Relaxed structures: MgO

In MgO, every O atom was replaced by S or Se. Each began in the structure of MgO, and the atoms and the lattice relaxed within its symmetry.

MgO (Fm-3m), relaxed in PBEsol+D3 (GPAW):
{"group": "Fm-3m", "cell": {"a": 4.19}, "sites": [["Mg", "4a", 0, 0, 0], ["O", "4b", 0, 0, 0.5]]}

MgO (Fm-3m), relaxed in revPBE+D3(BJ) (SIESTA):
{"group": "Fm-3m", "cell": {"a": 4.217}, "sites": [["Mg", "4a", 0, 0, 0], ["O", "4b", 0, 0, 0.5]]}

MgS (Fm-3m), relaxed in PBEsol+D3 (GPAW):
{"group": "Fm-3m", "cell": {"a": 5.156}, "sites": [["Mg", "4a", 0, 0, 0], ["S", "4b", 0, 0, 0.5]]}

MgSe (Fm-3m), relaxed in revPBE+D3(BJ) (SIESTA):
{"group": "Fm-3m", "cell": {"a": 5.437}, "sites": [["Mg", "4a", 0, 0, 0], ["Se", "4b", 0, 0, 0.5]]}
